CrW2CB2 (Amm2)

This crystal was derived from CrW2CN2 (Amm2; itself made from WN by substitution) by replacing N by B.

We optimised the atoms and lattice with plane-wave PBEsol in VASP, keeping the symmetry. We then ran LAK (VASP) on the result.

Computing times, on virtual CPUs of a shared server
Method | k-points | One run
PBEsol (VASP) | 12×12×12 | 2 min on 2 CPUs
LAK (VASP) | 12×12×12 | 3.1 min on 6 CPUs
One run is the wall time to compute the 6-atom cell from scratch, at fixed geometry with those k-points, plus any analysis of its bands, orbitals and charges, which differs between methods.

An atom moved by 1.0 Å as the cell relaxed, so its bonds may not be those that it was built with. A machine-learned potential finds that this structure, once disturbed, distorts and gains at least 200 meV per atom. The properties listed below are for a state with no moment on Cr. The formation energy's elemental references include diamond-cubic C. The density of states is a broadened average over interpolated bands, and can be 20% or more from the value at the Fermi level itself.

The crystal is orthorhombic (Amm2). Its primitive cell in POSCAR format:
CrW2CB2
1.0
0 -2.8802 0
-2.9143 0 0
0 1.4401 -7.188
C B Cr W
1 2 1 2
Direct
0.1029 0 0.2058
0.4204 0 0.8408
0.8487 0 0.6974
0.3149 0.5 0.6297
0.9862 0.5 0.9725
0.6602 0.5 0.3204

Property | PBEsol | LAK
Formation energy (eV/atom) | −0.071 | n/a
Volume per atom (Å³) | 10.06 | n/a
Density of states at E_F (states/eV per atom) | 0.52 | 0.44

It has no band gap in PBEsol, and the states at the Fermi level are mainly Cr d and W d.